Monoclinic CoNiB2 from first principles

This crystal was derived from FeNiB2 (P21/m; itself made from FeB by substitution) by replacing Fe by Co.

We optimised the atoms and lattice with plane-wave PBEsol in Quantum ESPRESSO, keeping the symmetry. For comparison we relaxed it with the machine-learned potential PET-OMat-S.

Computing times, on virtual CPUs of a shared server
Method | k-points | One run
PBEsol (Quantum ESPRESSO) | 9×11×7 | 1.7 min on 8 CPUs
rSCAN (VASP) | 9×11×7 | not given
PET-OMat-S | n/a | under 1 s on 1 CPU
One run is the wall time to compute the 8-atom cell from scratch, at fixed geometry with those k-points, plus any analysis of its bands, orbitals and charges, which differs between methods.

The density of states is a broadened average over interpolated bands, and can be 20% or more from the value at the Fermi level itself. The properties listed below are for a state with no moment on Co or Ni.

Monoclinic, P21/m (No. 11), with a = 3.878 Å, b = 2.966 Å, c = 5.349 Å, β = 90.8°
B 2e (0.127, 1/4, 0.970), 2e (0.383, 1/4, 0.464)
Co 2e (0.378, 3/4, 0.180)
Ni 2e (0.881, 1/4, 0.323)

At 0 K, PET-OMat-S finds no imaginary vibration in a supercell of 64 atoms.

Property | Method and value
Formation energy (eV/atom) | PBEsol gives −0.370, PET-OMat-S gives −0.312
Volume per atom (Å³) | PBEsol gives 7.69, PET-OMat-S gives 7.89
Bulk modulus (GPa) | PET-OMat-S gives 277
Density of states at E_F (states/eV per atom) | PBEsol gives 0.49

It has no band gap in PBEsol, and the states at the Fermi level are mainly Co d and Ni d.